Relaxed structures: Mo2S3Se

In Mo2S3Se, one Se atom in 6 was replaced by Cl or Sb. All runs used one cell of 36 atoms, in which the atoms and the lattice relaxed.

Cl substituting for Se in Mo2S3Se (P-6m2), 1 in 6, relaxed in rev-vdW-DF2 (VASP) (doubtful):
{"group": "P31m", "cell": {"a": 5.522, "c": 24.967}, "sites": [["Cl", "1a", 0, 0, 0.4334], ["Mo", "1a", 0, 0, 0.2461], ["Mo", "1a", 0, 0, 0.7542], ["Mo", "2b", "1/3", "2/3", 0.2462], ["Mo", "2b", "1/3", "2/3", 0.7541], ["Mo", "3c", 0, 0.3333, 0.0002], ["Mo", "3c", 0, 0.3364, 0.4992], ["S", "1a", 0, 0, 0.0628], ["S", "1a", 0, 0, 0.9377], ["S", "2b", "1/3", "2/3", 0.0628], ["S", "2b", "1/3", "2/3", 0.9377], ["S", "3c", 0, 0.333, 0.3089], ["S", "3c", 0, 0.3333, 0.6915], ["S", "3c", 0, 0.3334, 0.8167], ["S", "3c", 0, 0.3335, 0.1836], ["Se", "1a", 0, 0, 0.5684], ["Se", "2b", "1/3", "2/3", 0.429], ["Se", "2b", "1/3", "2/3", 0.5687]]}

Sb substituting for Se in Mo2S3Se (P-6m2), 1 in 6, relaxed in rev-vdW-DF2 (VASP):
{"group": "P31m", "cell": {"a": 5.53, "c": 25.313}, "sites": [["Mo", "1a", 0, 0, 0.2419], ["Mo", "1a", 0, 0, 0.7566], ["Mo", "2b", "1/3", "2/3", 0.2415], ["Mo", "2b", "1/3", "2/3", 0.7566], ["Mo", "3c", 0, "1/3", 0.9992], ["Mo", "3c", 0, 0.3342, 0.5046], ["S", "1a", 0, 0, 0.0608], ["S", "1a", 0, 0, 0.9375], ["S", "2b", "1/3", "2/3", 0.0608], ["S", "2b", "1/3", "2/3", 0.9375], ["S", "3c", 0, 0.3329, 0.18], ["S", "3c", 0, 0.3332, 0.6949], ["S", "3c", 0, 0.3334, 0.8183], ["S", "3c", 0, 0.3343, 0.3034], ["Sb", "1a", 0, 0, 0.4214], ["Se", "1a", 0, 0, 0.5716], ["Se", "2b", "1/3", "2/3", 0.4356], ["Se", "2b", "1/3", "2/3", 0.5727]]}
